Relaxed structures from a DFT study of interstitial Mg in MoTe2 (P63/mmc)

They can include metastable forms and reference structures, such as a clean host or a free molecule. Learned potentials proposed many of the starting structures, and made any amorphous part.

A periodic cell (MgMo18Te36, charge +2), relaxed in r2SCAN+rVV10:
55
Lattice="10.6266 0 0 5.3133 9.2029 0 0 0 14.1809" pbc="T T T"
Te 5.316 1.031 1.804
Te 3.546 4.094 1.804
Te 7.086 4.096 1.799
Te 10.629 4.097 1.814
Te 8.858 7.163 1.813
Te 12.401 7.164 1.811
Te 1.794 1.04 1.887
Te 8.836 1.044 1.885
Te 5.317 7.135 1.885
Mo 3.567 2.061 3.613
Mo 7.056 2.063 3.613
Mo 10.625 2.067 3.64
Mo 5.312 5.083 3.613
Mo 8.847 5.111 3.607
Mo 12.402 5.113 3.606
Mo 7.1 8.172 3.639
Mo 10.626 8.188 3.606
Mo 14.149 8.172 3.637
Te 1.788 1.036 5.415
Te 5.316 1.027 5.411
Te 8.843 1.035 5.415
Te 3.543 4.095 5.41
Te 7.087 4.095 5.412
Te 10.629 4.112 5.41
Te 5.314 7.147 5.415
Te 8.87 7.156 5.409
Te 12.388 7.156 5.41
Te 3.552 2.047 8.765
Te 7.068 2.048 8.763
Te 10.626 2.056 8.759
Te 5.31 5.092 8.763
Te 8.852 5.108 8.763
Te 12.396 5.108 8.764
Te 7.097 8.168 8.759
Te 10.624 8.176 8.764
Te 14.151 8.167 8.76
Mo 1.79 1.03 10.537
Mo 8.839 1.033 10.534
Mo 5.316 7.135 10.534
Mo 5.314 1.015 10.568
Mo 3.538 4.091 10.568
Mo 7.091 4.092 10.567
Mo 10.627 4.118 10.561
Mo 8.883 7.141 10.561
Mo 12.372 7.141 10.562
Te 10.624 2.067 12.29
Te 7.104 8.16 12.291
Te 14.146 8.162 12.287
Te 3.539 2.039 12.362
Te 7.081 2.041 12.361
Te 5.311 5.106 12.361
Te 8.853 5.107 12.374
Te 12.393 5.108 12.37
Te 10.624 8.172 12.37
Mg 15.937 9.2 14.178

A periodic cell (MgMo18Te36), relaxed in r2SCAN+rVV10:
55
Lattice="10.6266 0 0 5.3133 9.2029 0 0 0 14.1809" pbc="T T T"
Te 5.32 1.04 1.816
Te 3.557 4.094 1.818
Te 7.079 4.092 1.832
Te 10.627 4.095 1.816
Te 8.852 7.16 1.818
Te 12.388 7.163 1.835
Te 1.806 1.044 1.881
Te 8.827 1.043 1.881
Te 5.308 7.134 1.879
Mo 3.584 2.07 3.643
Mo 7.056 2.061 3.648
Mo 10.625 2.063 3.637
Mo 5.31 5.084 3.649
Mo 8.86 5.112 3.617
Mo 12.402 5.09 3.616
Mo 7.098 8.175 3.64
Mo 10.604 8.202 3.618
Mo 14.152 8.178 3.644
Te 1.786 1.036 5.419
Te 5.319 1.025 5.438
Te 8.854 1.034 5.428
Te 3.549 4.098 5.438
Te 7.094 4.099 5.432
Te 10.627 4.1 5.418
Te 12.376 7.15 5.407
Te 5.319 7.157 5.427
Te 8.864 7.152 5.421
Te 10.62 2.047 8.745
Te 8.846 5.104 8.743
Te 12.391 5.104 8.737
Te 7.085 8.168 8.745
Te 10.621 8.177 8.737
Te 3.564 2.054 8.767
Te 7.075 2.052 8.75
Te 5.313 5.101 8.755
Te 14.153 8.166 8.757
Mo 1.786 1.024 10.528
Mo 8.841 1.029 10.534
Mo 10.63 4.118 10.526
Mo 5.316 7.138 10.537
Mo 8.883 7.143 10.526
Mo 12.355 7.132 10.533
Mo 5.336 1.001 10.556
Mo 3.538 4.114 10.558
Mo 7.079 4.089 10.557
Te 3.55 2.04 12.336
Te 10.631 2.068 12.296
Te 8.86 5.111 12.341
Te 7.112 8.162 12.294
Te 14.134 8.159 12.294
Te 7.087 2.043 12.358
Te 5.313 5.108 12.361
Te 12.382 5.108 12.358
Te 10.619 8.163 12.36
Mg 10.625 0 14.177

A periodic cell (MgMo18Te36, charge +1, atomic moments summing to 0.8 μB), relaxed in r2SCAN+rVV10:
55
Lattice="10.6266 0 0 5.3133 9.2029 0 0 0 14.1809" pbc="T T T"
Te 5.318 1.035 1.811
Te 3.55 4.095 1.811
Te 7.083 4.094 1.815
Te 10.627 4.096 1.814
Te 8.855 7.161 1.815
Te 12.396 7.163 1.82
Te 1.802 1.044 1.88
Te 8.831 1.044 1.881
Te 5.312 7.134 1.88
Mo 3.573 2.065 3.627
Mo 7.058 2.063 3.63
Mo 10.626 2.064 3.636
Mo 5.312 5.083 3.631
Mo 8.854 5.112 3.611
Mo 12.399 5.105 3.61
Mo 7.099 8.176 3.637
Mo 10.618 8.191 3.611
Mo 14.15 8.175 3.638
Te 1.786 1.035 5.416
Te 5.317 1.025 5.42
Te 8.849 1.033 5.419
Te 3.544 4.097 5.42
Te 7.09 4.097 5.421
Te 10.627 4.104 5.413
Te 5.317 7.152 5.418
Te 8.866 7.155 5.414
Te 12.384 7.154 5.41
Te 3.556 2.05 8.766
Te 7.072 2.049 8.761
Te 10.623 2.051 8.757
Te 5.312 5.098 8.761
Te 8.848 5.104 8.751
Te 12.395 5.104 8.752
Te 7.091 8.169 8.754
Te 10.623 8.178 8.753
Te 14.153 8.167 8.758
Mo 1.79 1.028 10.536
Mo 8.84 1.028 10.537
Mo 10.627 4.12 10.543
Mo 5.315 7.139 10.538
Mo 8.882 7.14 10.543
Mo 12.366 7.137 10.546
Mo 5.322 1.011 10.565
Mo 3.54 4.099 10.565
Mo 7.085 4.091 10.564
Te 10.627 2.069 12.295
Te 7.11 8.16 12.294
Te 14.138 8.159 12.293
Te 3.544 2.04 12.355
Te 7.084 2.042 12.361
Te 5.312 5.107 12.362
Te 8.857 5.109 12.36
Te 12.388 5.108 12.363
Te 10.621 8.167 12.363
Mg 15.938 9.202 14.177

A periodic cell (MgMo38Te76), relaxed in r2SCAN+rVV10:
115
Lattice="-12.3977 -9.2029 0 -14.1688 6.1353 0 -7.0844 0 -14.1809" pbc="T T T"
Te -26.575 -5.101 -12.409
Te -23.042 -5.1 -12.407
Te -19.483 -5.117 -12.408
Te -15.926 -5.094 -12.419
Te -21.254 -2.053 -12.413
Te -17.708 -2.052 -12.421
Te -28.325 -2.035 -12.406
Te -24.8 -2.038 -12.427
Te -14.159 -2.027 -12.417
Te -10.621 -2.037 -12.401
Te -26.56 1.031 -12.411
Te -23.022 1.012 -12.407
Te -19.48 1.01 -12.415
Te -15.948 1.032 -12.42
Te -12.409 1.039 -12.421
Te -17.713 4.095 -12.402
Te -17.67 -8.16 -12.331
Te -8.892 1.043 -12.335
Te -21.25 4.056 -12.325
Mo -19.481 -7.135 -10.577
Mo -15.893 -7.115 -10.583
Mo -28.347 -4.08 -10.606
Mo -24.801 -4.067 -10.613
Mo -21.255 -4.098 -10.611
Mo -17.705 -4.097 -10.615
Mo -14.166 -4.074 -10.618
Mo -26.555 -1.019 -10.612
Mo -23.033 -1.029 -10.617
Mo -19.476 -1.024 -10.618
Mo -15.941 -1.013 -10.625
Mo -12.39 -0.996 -10.613
Mo -8.87 -1.025 -10.571
Mo -21.245 2.001 -10.581
Mo -17.719 2.048 -10.61
Mo -14.172 2.045 -10.617
Mo -24.789 2.051 -10.61
Mo -10.674 2.072 -10.583
Mo -19.463 5.105 -10.569
Te -17.688 -8.16 -8.795
Te -23.041 -5.09 -8.802
Te -19.48 -5.094 -8.799
Te -15.924 -5.082 -8.8
Te -12.396 -5.103 -8.82
Te -28.317 -2.038 -8.799
Te -24.795 -2.038 -8.806
Te -21.253 -2.045 -8.823
Te -17.703 -2.045 -8.824
Te -14.169 -2.027 -8.825
Te -10.645 -2.047 -8.796
Te -23.033 1.005 -8.808
Te -19.471 1.002 -8.802
Te -15.943 1.024 -8.82
Te -12.419 1.034 -8.797
Te -8.874 1.041 -8.791
Te -21.256 4.072 -8.786
Te -17.695 4.079 -8.79
Te -14.172 4.094 -8.818
Te -19.48 -7.162 -5.365
Te -15.956 -7.147 -5.393
Te -12.397 -7.14 -5.396
Te -24.778 -4.109 -5.391
Te -21.233 -4.102 -5.386
Te -17.708 -4.092 -5.363
Te -14.182 -4.07 -5.38
Te -10.619 -4.073 -5.374
Te -23.008 -1.021 -5.386
Te -19.483 -1.041 -5.358
Te -15.949 -1.023 -5.359
Te -12.399 -1.022 -5.359
Te -8.858 -1.03 -5.377
Te -5.335 -1.031 -5.383
Te -21.256 2.035 -5.363
Te -17.728 2.014 -5.383
Te -14.173 2.026 -5.384
Te -10.611 2.022 -5.381
Te -15.964 5.092 -5.388
Mo -14.189 -8.173 -3.614
Mo -22.978 -5.14 -3.599
Mo -19.48 -5.113 -3.566
Mo -15.933 -5.116 -3.573
Mo -12.407 -5.07 -3.601
Mo -8.863 -5.119 -3.573
Mo -21.262 -2.072 -3.57
Mo -17.712 -2.055 -3.558
Mo -24.782 -2.043 -3.611
Mo -14.176 -2.044 -3.564
Mo -10.619 -2.039 -3.565
Mo -7.098 -2.049 -3.571
Mo -19.486 1.006 -3.565
Mo -15.948 1.028 -3.568
Mo -12.397 1.03 -3.572
Mo -8.851 0.999 -3.57
Mo -5.305 1.012 -3.577
Mo -17.759 4.047 -3.6
Mo -14.171 4.067 -3.606
Te -12.402 -7.125 -1.857
Te -15.982 5.093 -1.852
Te -15.939 -7.164 -1.781
Te -24.76 -4.112 -1.847
Te -21.243 -4.107 -1.761
Te -17.705 -4.1 -1.763
Te -14.173 -4.079 -1.769
Te -10.631 -4.08 -1.775
Te -7.093 -4.098 -1.772
Te -23.031 -1.03 -1.781
Te -19.493 -1.041 -1.766
Te -15.945 -1.017 -1.762
Te -12.399 -1.016 -1.769
Te -8.852 -1.03 -1.755
Te -5.327 -1.033 -1.777
Te -17.727 2.026 -1.764
Te -14.17 2.049 -1.774
Te -10.61 2.032 -1.775
Te -7.077 2.033 -1.774
Mg -0.001 -0.001 -0.001

A periodic cell (MgMo38Te76, charge +1, atomic moments summing to 0.8 μB), relaxed in r2SCAN+rVV10:
115
Lattice="-12.3977 -9.2029 0 -14.1688 6.1353 0 -7.0844 0 -14.1809" pbc="T T T"
Te -26.576 -5.102 -12.414
Te -23.039 -5.099 -12.416
Te -19.481 -5.116 -12.413
Te -15.924 -5.094 -12.422
Te -21.254 -2.054 -12.419
Te -17.707 -2.053 -12.426
Te -28.322 -2.034 -12.413
Te -24.797 -2.039 -12.43
Te -14.159 -2.028 -12.423
Te -10.619 -2.036 -12.408
Te -26.557 1.033 -12.416
Te -23.024 1.011 -12.415
Te -19.48 1.006 -12.419
Te -15.951 1.031 -12.422
Te -12.413 1.038 -12.422
Te -17.715 4.096 -12.408
Te -17.672 -8.159 -12.329
Te -8.889 1.046 -12.331
Te -21.25 4.055 -12.324
Mo -19.48 -7.131 -10.577
Mo -15.892 -7.121 -10.593
Mo -28.346 -4.08 -10.612
Mo -24.799 -4.072 -10.621
Mo -21.253 -4.099 -10.617
Mo -17.705 -4.096 -10.619
Mo -14.163 -4.073 -10.624
Mo -26.554 -1.019 -10.619
Mo -23.032 -1.028 -10.623
Mo -19.475 -1.029 -10.625
Mo -15.941 -1.017 -10.63
Mo -12.39 -1.004 -10.618
Mo -8.872 -1.028 -10.574
Mo -21.249 1.997 -10.593
Mo -17.723 2.048 -10.616
Mo -14.177 2.047 -10.622
Mo -24.785 2.053 -10.616
Mo -10.673 2.074 -10.594
Mo -19.461 5.105 -10.572
Te -17.685 -8.159 -8.799
Te -23.038 -5.089 -8.809
Te -19.478 -5.09 -8.801
Te -15.922 -5.084 -8.809
Te -12.394 -5.102 -8.828
Te -28.314 -2.036 -8.807
Te -24.793 -2.04 -8.815
Te -21.253 -2.045 -8.83
Te -17.703 -2.045 -8.828
Te -14.169 -2.028 -8.829
Te -10.643 -2.047 -8.8
Te -23.033 1.005 -8.812
Te -19.473 0.998 -8.809
Te -15.947 1.023 -8.828
Te -12.421 1.033 -8.809
Te -8.876 1.043 -8.798
Te -21.252 4.066 -8.795
Te -17.694 4.08 -8.797
Te -14.171 4.095 -8.825
Te -19.48 -7.163 -5.356
Te -15.957 -7.148 -5.383
Te -12.399 -7.133 -5.386
Te -24.774 -4.11 -5.383
Te -21.23 -4.1 -5.372
Te -17.704 -4.091 -5.352
Te -14.178 -4.065 -5.371
Te -10.618 -4.072 -5.368
Te -23.008 -1.021 -5.381
Te -19.482 -1.039 -5.351
Te -15.947 -1.022 -5.352
Te -12.398 -1.022 -5.351
Te -8.858 -1.028 -5.365
Te -5.337 -1.032 -5.373
Te -21.257 2.034 -5.352
Te -17.729 2.016 -5.371
Te -14.173 2.023 -5.38
Te -10.613 2.021 -5.372
Te -15.966 5.092 -5.381
Mo -14.19 -8.172 -3.608
Mo -22.978 -5.142 -3.587
Mo -19.474 -5.115 -3.558
Mo -15.928 -5.116 -3.564
Mo -12.402 -5.064 -3.587
Mo -8.867 -5.121 -3.565
Mo -21.261 -2.064 -3.562
Mo -17.71 -2.051 -3.551
Mo -24.779 -2.04 -3.607
Mo -14.175 -2.038 -3.555
Mo -10.619 -2.04 -3.557
Mo -7.097 -2.049 -3.561
Mo -19.488 1.005 -3.556
Mo -15.946 1.029 -3.561
Mo -12.398 1.031 -3.564
Mo -8.852 1.005 -3.56
Mo -5.305 1.012 -3.568
Mo -17.759 4.053 -3.587
Mo -14.171 4.064 -3.603
Te -12.401 -7.123 -1.856
Te -15.979 5.091 -1.851
Te -15.936 -7.164 -1.772
Te -24.762 -4.113 -1.849
Te -21.238 -4.105 -1.759
Te -17.7 -4.099 -1.758
Te -14.171 -4.074 -1.761
Te -10.627 -4.078 -1.765
Te -7.094 -4.101 -1.765
Te -23.032 -1.032 -1.773
Te -19.492 -1.04 -1.758
Te -15.944 -1.015 -1.755
Te -12.397 -1.014 -1.762
Te -8.854 -1.028 -1.751
Te -5.33 -1.034 -1.767
Te -17.727 2.027 -1.759
Te -14.17 2.049 -1.767
Te -10.612 2.031 -1.765
Te -7.075 2.034 -1.766
Mg 0 0 0

A periodic cell (MgMo38Te76, charge +2), relaxed in r2SCAN+rVV10:
115
Lattice="-12.3977 -9.2029 0 -14.1688 6.1353 0 -7.0844 0 -14.1809" pbc="T T T"
Te -26.579 -5.101 -12.411
Te -23.037 -5.095 -12.416
Te -19.479 -5.115 -12.409
Te -15.921 -5.093 -12.417
Te -21.253 -2.056 -12.415
Te -17.705 -2.056 -12.419
Te -28.318 -2.035 -12.413
Te -24.794 -2.041 -12.425
Te -14.159 -2.028 -12.418
Te -10.621 -2.036 -12.406
Te -26.553 1.034 -12.413
Te -23.027 1.007 -12.417
Te -19.479 1.001 -12.417
Te -15.955 1.03 -12.417
Te -12.419 1.037 -12.415
Te -17.716 4.097 -12.406
Te -17.676 -8.158 -12.323
Te -8.886 1.045 -12.321
Te -21.251 4.057 -12.32
Mo -19.48 -7.13 -10.57
Mo -15.893 -7.127 -10.6
Mo -28.346 -4.078 -10.609
Mo -24.798 -4.078 -10.618
Mo -21.253 -4.1 -10.613
Mo -17.704 -4.098 -10.613
Mo -14.158 -4.073 -10.621
Mo -26.553 -1.019 -10.618
Mo -23.029 -1.028 -10.62
Mo -19.475 -1.034 -10.621
Mo -15.94 -1.019 -10.624
Mo -12.389 -1.007 -10.613
Mo -8.875 -1.03 -10.569
Mo -21.252 1.996 -10.601
Mo -17.725 2.049 -10.613
Mo -24.781 2.054 -10.613
Mo -14.182 2.05 -10.618
Mo -10.669 2.074 -10.599
Mo -19.46 5.105 -10.57
Te -17.683 -8.16 -8.797
Te -23.036 -5.092 -8.808
Te -19.477 -5.09 -8.795
Te -15.918 -5.088 -8.811
Te -12.391 -5.103 -8.826
Te -28.313 -2.034 -8.808
Te -24.793 -2.042 -8.816
Te -21.253 -2.048 -8.825
Te -17.703 -2.046 -8.823
Te -14.167 -2.03 -8.824
Te -10.642 -2.047 -8.795
Te -23.03 1.005 -8.81
Te -19.477 0.997 -8.81
Te -15.949 1.022 -8.824
Te -12.42 1.034 -8.809
Te -8.879 1.042 -8.796
Te -21.251 4.062 -8.798
Te -17.695 4.081 -8.796
Te -14.171 4.097 -8.822
Te -19.479 -7.165 -5.358
Te -15.955 -7.149 -5.384
Te -12.399 -7.129 -5.383
Te -24.772 -4.11 -5.385
Te -21.23 -4.101 -5.371
Te -17.701 -4.09 -5.355
Te -14.174 -4.064 -5.37
Te -10.62 -4.072 -5.37
Te -23.008 -1.02 -5.385
Te -19.483 -1.037 -5.356
Te -15.947 -1.021 -5.357
Te -12.397 -1.02 -5.355
Te -8.857 -1.026 -5.364
Te -5.337 -1.034 -5.372
Te -21.259 2.036 -5.354
Te -17.732 2.021 -5.369
Te -14.173 2.022 -5.385
Te -10.614 2.024 -5.371
Te -15.968 5.093 -5.383
Mo -14.19 -8.172 -3.61
Mo -22.982 -5.141 -3.581
Mo -19.468 -5.118 -3.562
Mo -15.925 -5.116 -3.566
Mo -12.398 -5.063 -3.579
Mo -8.87 -5.122 -3.567
Mo -21.261 -2.06 -3.567
Mo -24.776 -2.037 -3.612
Mo -17.71 -2.048 -3.556
Mo -14.175 -2.033 -3.559
Mo -10.622 -2.04 -3.56
Mo -7.097 -2.049 -3.561
Mo -19.492 1.005 -3.559
Mo -15.947 1.031 -3.566
Mo -12.398 1.033 -3.567
Mo -8.852 1.01 -3.562
Mo -5.304 1.01 -3.57
Mo -17.757 4.06 -3.58
Mo -14.171 4.062 -3.611
Te -12.398 -7.124 -1.86
Te -24.764 -4.112 -1.859
Te -15.974 5.09 -1.858
Te -15.934 -7.164 -1.774
Te -21.232 -4.104 -1.766
Te -17.695 -4.097 -1.763
Te -14.171 -4.069 -1.763
Te -10.623 -4.075 -1.763
Te -7.096 -4.102 -1.766
Te -23.03 -1.031 -1.774
Te -19.491 -1.039 -1.762
Te -15.944 -1.012 -1.76
Te -12.398 -1.012 -1.765
Te -8.856 -1.026 -1.755
Te -5.332 -1.033 -1.767
Te -17.73 2.026 -1.763
Te -14.171 2.048 -1.771
Te -10.614 2.028 -1.765
Te -7.072 2.034 -1.769
Mg 0 0 0

A periodic cell (MgMo18Te36, charge +2), relaxed in HSE06:
55
Lattice="10.6266 0 0 5.3133 9.2029 0 0 0 14.1809" pbc="T T T"
Te 5.316 1.03 1.83
Te 3.546 4.096 1.83
Te 7.087 4.096 1.826
Te 10.628 4.097 1.839
Te 8.857 7.163 1.839
Te 12.401 7.165 1.838
Te 1.787 1.037 1.904
Te 8.841 1.04 1.902
Te 5.316 7.143 1.903
Mo 3.563 2.059 3.608
Mo 7.058 2.061 3.609
Mo 10.624 2.066 3.638
Mo 5.311 5.085 3.609
Mo 8.847 5.111 3.608
Mo 12.4 5.112 3.607
Mo 7.099 8.171 3.638
Mo 10.625 8.187 3.606
Mo 14.149 8.172 3.637
Te 1.789 1.036 5.391
Te 5.315 1.028 5.387
Te 8.841 1.036 5.392
Te 3.545 4.094 5.387
Te 7.086 4.095 5.389
Te 10.629 4.11 5.389
Te 5.314 7.144 5.392
Te 8.871 7.155 5.389
Te 12.386 7.156 5.39
Te 3.553 2.047 8.785
Te 7.068 2.047 8.785
Te 10.625 2.058 8.782
Te 5.311 5.093 8.785
Te 8.854 5.108 8.785
Te 12.395 5.108 8.787
Te 7.098 8.167 8.782
Te 10.624 8.174 8.787
Te 14.151 8.166 8.784
Mo 1.789 1.03 10.538
Mo 8.841 1.032 10.537
Mo 5.317 7.137 10.537
Mo 5.315 1.016 10.568
Mo 3.539 4.092 10.568
Mo 7.091 4.092 10.566
Mo 10.629 4.117 10.565
Mo 8.881 7.143 10.565
Mo 12.375 7.143 10.566
Te 3.539 2.039 12.336
Te 7.082 2.04 12.336
Te 10.623 2.06 12.272
Te 5.311 5.106 12.335
Te 8.852 5.106 12.348
Te 12.394 5.107 12.345
Te 7.098 8.164 12.273
Te 10.623 8.172 12.344
Te 14.152 8.166 12.268
Mg 15.937 9.201 14.177

A periodic cell (MgMo18Te36, charge +1, net moment 1 μB), relaxed in HSE06:
55
Lattice="10.6266 0 0 5.3133 9.2029 0 0 0 14.1809" pbc="T T T"
Te 5.319 1.035 1.837
Te 3.551 4.095 1.838
Te 7.082 4.093 1.842
Te 10.627 4.096 1.839
Te 8.855 7.162 1.841
Te 12.395 7.163 1.847
Te 1.798 1.041 1.899
Te 8.834 1.04 1.899
Te 5.312 7.139 1.898
Mo 3.571 2.063 3.626
Mo 7.059 2.061 3.63
Mo 10.624 2.062 3.633
Mo 5.311 5.083 3.63
Mo 8.854 5.112 3.612
Mo 12.397 5.104 3.611
Mo 7.097 8.175 3.634
Mo 10.617 8.192 3.611
Mo 14.15 8.175 3.638
Te 1.786 1.036 5.392
Te 5.317 1.026 5.401
Te 8.849 1.034 5.398
Te 3.544 4.097 5.401
Te 7.09 4.097 5.402
Te 10.627 4.104 5.392
Te 5.317 7.151 5.397
Te 8.867 7.155 5.392
Te 12.383 7.153 5.388
Te 3.557 2.05 8.787
Te 7.073 2.048 8.782
Te 10.623 2.052 8.777
Te 5.312 5.099 8.782
Te 8.849 5.106 8.773
Te 12.395 5.106 8.774
Te 7.091 8.169 8.776
Te 10.622 8.177 8.774
Te 14.153 8.167 8.783
Mo 1.789 1.027 10.537
Mo 8.843 1.029 10.54
Mo 10.628 4.12 10.544
Mo 5.316 7.14 10.541
Mo 8.88 7.142 10.545
Mo 12.367 7.139 10.548
Mo 5.323 1.011 10.563
Mo 3.542 4.1 10.564
Mo 7.085 4.091 10.562
Te 3.544 2.04 12.327
Te 7.084 2.041 12.333
Te 10.628 2.064 12.277
Te 5.312 5.107 12.335
Te 8.857 5.109 12.332
Te 12.388 5.107 12.336
Te 7.106 8.163 12.276
Te 10.62 8.167 12.338
Te 14.141 8.161 12.274
Mg 15.938 9.202 14.177

A periodic cell (MgMo18Te36), relaxed in HSE06:
55
Lattice="10.6266 0 0 5.3133 9.2029 0 0 0 14.1809" pbc="T T T"
Te 5.319 1.039 1.837
Te 3.557 4.094 1.839
Te 10.626 4.094 1.837
Te 8.851 7.159 1.84
Te 1.805 1.044 1.902
Te 8.826 1.042 1.903
Te 7.078 4.091 1.854
Te 5.307 7.134 1.9
Te 12.388 7.162 1.857
Mo 3.585 2.071 3.643
Mo 7.056 2.061 3.648
Mo 10.625 2.063 3.638
Mo 5.31 5.084 3.649
Mo 8.86 5.113 3.617
Mo 12.403 5.09 3.616
Mo 7.098 8.175 3.64
Mo 10.605 8.203 3.618
Mo 14.153 8.179 3.644
Te 1.785 1.035 5.397
Te 5.318 1.025 5.417
Te 8.853 1.034 5.407
Te 3.548 4.098 5.416
Te 7.093 4.098 5.411
Te 10.626 4.1 5.396
Te 12.375 7.149 5.385
Te 5.318 7.156 5.405
Te 8.863 7.151 5.399
Te 10.62 2.047 8.767
Te 3.565 2.054 8.788
Te 7.076 2.052 8.772
Te 5.314 5.102 8.776
Te 8.848 5.105 8.765
Te 12.392 5.105 8.759
Te 7.087 8.168 8.767
Te 10.622 8.178 8.759
Te 14.154 8.167 8.779
Mo 1.785 1.024 10.528
Mo 8.841 1.029 10.534
Mo 10.63 4.118 10.526
Mo 5.315 7.138 10.537
Mo 8.883 7.143 10.526
Mo 12.354 7.131 10.533
Mo 5.335 1 10.556
Mo 3.537 4.113 10.558
Mo 7.078 4.089 10.557
Te 3.551 2.041 12.314
Te 7.088 2.044 12.336
Te 10.632 2.069 12.274
Te 5.314 5.108 12.339
Te 8.861 5.112 12.319
Te 12.382 5.109 12.337
Te 7.112 8.162 12.272
Te 10.62 8.164 12.338
Te 14.134 8.159 12.272
Mg 10.625 0 14.177

A periodic cell (MgMo18Te36, charge +2), relaxed in DD-RSH-CAM:
55
Lattice="10.6266 0 0 5.3133 9.2029 0 0 0 14.1809" pbc="T T T"
Te 5.315 1.03 1.821
Te 3.545 4.094 1.821
Te 7.085 4.095 1.817
Te 10.628 4.096 1.832
Te 8.857 7.162 1.831
Te 12.4 7.164 1.829
Te 1.793 1.04 1.904
Te 8.835 1.044 1.902
Te 5.316 7.135 1.903
Mo 3.567 2.061 3.613
Mo 7.057 2.063 3.613
Mo 10.625 2.068 3.64
Mo 5.313 5.083 3.613
Mo 8.848 5.111 3.607
Mo 12.403 5.113 3.606
Mo 7.101 8.172 3.64
Mo 10.627 8.188 3.606
Mo 14.15 8.173 3.637
Te 1.788 1.036 5.397
Te 5.315 1.026 5.393
Te 8.842 1.035 5.397
Te 3.542 4.095 5.393
Te 7.087 4.095 5.395
Te 10.628 4.111 5.392
Te 5.313 7.146 5.397
Te 8.869 7.156 5.392
Te 12.387 7.156 5.392
Te 3.552 2.047 8.783
Te 7.069 2.048 8.781
Te 10.626 2.056 8.777
Te 5.311 5.093 8.781
Te 8.853 5.108 8.781
Te 12.396 5.109 8.782
Te 7.098 8.168 8.776
Te 10.625 8.177 8.782
Te 14.152 8.167 8.778
Mo 1.789 1.029 10.537
Mo 8.838 1.032 10.534
Mo 5.316 7.135 10.534
Mo 5.313 1.014 10.568
Mo 3.537 4.091 10.568
Mo 7.09 4.091 10.567
Mo 10.627 4.118 10.561
Mo 8.882 7.14 10.561
Mo 12.371 7.141 10.562
Te 3.539 2.039 12.344
Te 7.082 2.041 12.344
Te 10.624 2.067 12.273
Te 5.312 5.106 12.343
Te 7.105 8.16 12.274
Te 14.147 8.162 12.269
Te 8.854 5.108 12.357
Te 12.393 5.109 12.353
Te 10.625 8.172 12.352
Mg 15.937 9.2 14.178

A periodic cell (MgMo18Te36, charge +1, net moment 1 μB), relaxed in DD-RSH-CAM:
55
Lattice="10.6266 0 0 5.3133 9.2029 0 0 0 14.1809" pbc="T T T"
Te 5.317 1.035 1.828
Te 3.55 4.095 1.829
Te 7.082 4.094 1.833
Te 10.627 4.096 1.832
Te 8.855 7.161 1.832
Te 12.395 7.163 1.838
Te 1.801 1.044 1.898
Te 8.83 1.043 1.898
Te 5.312 7.134 1.897
Mo 3.573 2.065 3.627
Mo 7.058 2.064 3.63
Mo 10.626 2.064 3.636
Mo 5.312 5.083 3.631
Mo 8.854 5.113 3.611
Mo 12.4 5.106 3.61
Mo 7.1 8.176 3.637
Mo 10.619 8.192 3.611
Mo 14.15 8.175 3.638
Te 1.785 1.035 5.399
Te 5.316 1.024 5.403
Te 8.848 1.032 5.401
Te 3.543 4.097 5.403
Te 7.09 4.097 5.404
Te 10.626 4.103 5.395
Te 5.316 7.151 5.401
Te 8.866 7.154 5.396
Te 12.384 7.153 5.392
Te 3.557 2.05 8.783
Te 7.073 2.049 8.779
Te 10.624 2.051 8.775
Te 5.313 5.098 8.779
Te 8.849 5.104 8.769
Te 12.395 5.105 8.769
Te 7.091 8.169 8.772
Te 10.623 8.179 8.77
Te 14.154 8.168 8.776
Mo 1.789 1.027 10.536
Mo 8.84 1.028 10.537
Mo 10.627 4.12 10.543
Mo 5.314 7.138 10.538
Mo 8.882 7.139 10.543
Mo 12.365 7.137 10.546
Mo 5.321 1.011 10.565
Mo 3.539 4.098 10.565
Mo 7.085 4.09 10.564
Te 3.545 2.041 12.337
Te 7.085 2.042 12.343
Te 10.628 2.07 12.278
Te 5.313 5.108 12.344
Te 8.857 5.11 12.342
Te 12.389 5.108 12.345
Te 7.111 8.16 12.276
Te 10.622 8.167 12.345
Te 14.138 8.159 12.275
Mg 15.938 9.202 14.177

A periodic cell (MgMo18Te36), relaxed in DD-RSH-CAM:
55
Lattice="10.6266 0 0 5.3133 9.2029 0 0 0 14.1809" pbc="T T T"
Te 5.319 1.04 1.833
Te 3.557 4.094 1.835
Te 7.078 4.092 1.85
Te 10.626 4.094 1.833
Te 8.852 7.159 1.836
Te 1.806 1.044 1.898
Te 8.826 1.042 1.899
Te 5.307 7.134 1.896
Te 12.388 7.162 1.853
Mo 3.585 2.071 3.643
Mo 7.056 2.061 3.648
Mo 10.625 2.063 3.638
Mo 5.31 5.084 3.649
Mo 8.86 5.113 3.617
Mo 12.403 5.09 3.616
Mo 7.098 8.175 3.64
Mo 10.605 8.203 3.618
Mo 14.153 8.179 3.644
Te 1.786 1.035 5.401
Te 5.319 1.025 5.421
Te 8.853 1.034 5.411
Te 3.548 4.098 5.42
Te 7.093 4.099 5.415
Te 10.626 4.1 5.4
Te 12.375 7.15 5.389
Te 5.318 7.156 5.409
Te 8.864 7.151 5.403
Te 10.62 2.047 8.763
Te 3.565 2.054 8.784
Te 7.075 2.052 8.768
Te 5.314 5.101 8.772
Te 8.847 5.105 8.761
Te 12.392 5.105 8.755
Te 7.086 8.168 8.763
Te 10.622 8.178 8.755
Te 14.153 8.167 8.775
Mo 1.785 1.024 10.528
Mo 8.841 1.029 10.534
Mo 10.63 4.118 10.526
Mo 5.315 7.138 10.537
Mo 8.883 7.143 10.526
Mo 12.354 7.131 10.533
Mo 5.335 1 10.557
Mo 3.537 4.113 10.558
Mo 7.079 4.089 10.557
Te 3.551 2.041 12.318
Te 7.088 2.044 12.34
Te 10.632 2.069 12.278
Te 5.314 5.108 12.343
Te 8.861 5.112 12.323
Te 12.382 5.108 12.341
Te 7.112 8.162 12.276
Te 10.62 8.163 12.342
Te 14.134 8.159 12.276
Mg 10.625 0 14.177
